Crystal record: TaWCN (R3m)

TaWCN was built from TaNbCN (R3m; itself made from NbN by substitution) by replacing Nb by W.

We optimised the atoms and lattice with plane-wave PBEsol in Quantum ESPRESSO, keeping the symmetry. For comparison we relaxed it with the machine-learned potential SevenNet-0.

Computing times, on virtual CPUs of a shared server
Method | k-points | One run
PBEsol (Quantum ESPRESSO) | 14×14×14 | 2.2 min on 2 CPUs
SevenNet-0 | n/a | under 1 s on 1 CPU
One run is the wall time to compute the 4-atom cell from scratch, at fixed geometry with those k-points, plus any analysis of its bands, orbitals and charges, which differs between methods.

The density of states is a broadened average over interpolated bands, and can be 20% or more from the value at the Fermi level itself. The formation energy's elemental references include diamond-cubic C. The Fermi velocity is from interpolated bands, which at times puts it 10 to 20% too low.

data_TaWCN
_symmetry_space_group_name_H-M 'R3m'
_symmetry_Int_Tables_number 160
_cell_length_a 3.115
_cell_length_b 3.115
_cell_length_c 15.195
_cell_angle_alpha 90
_cell_angle_beta 90
_cell_angle_gamma 120
loop_
_atom_site_label
_atom_site_fract_x
_atom_site_fract_y
_atom_site_fract_z
C1 0 0 0.5021
N1 0 0 0.0046
W1 0 0 0.2374
Ta1 0 0 0.7559

Method | Formation energy (eV/atom) | Volume per atom (Å³) | Density of states at E_F (states/eV per atom) | Mean Fermi velocity (10⁵ m/s)
PBEsol | −0.439 | 10.64 | 0.32 | 6.8
SevenNet-0 | −0.364 | 11.02 | n/a | n/a

It has no band gap in PBEsol, and the states at the Fermi level are mainly W d and Ta d.

At 0 K, SevenNet-0 finds almost no stiffness against one strain.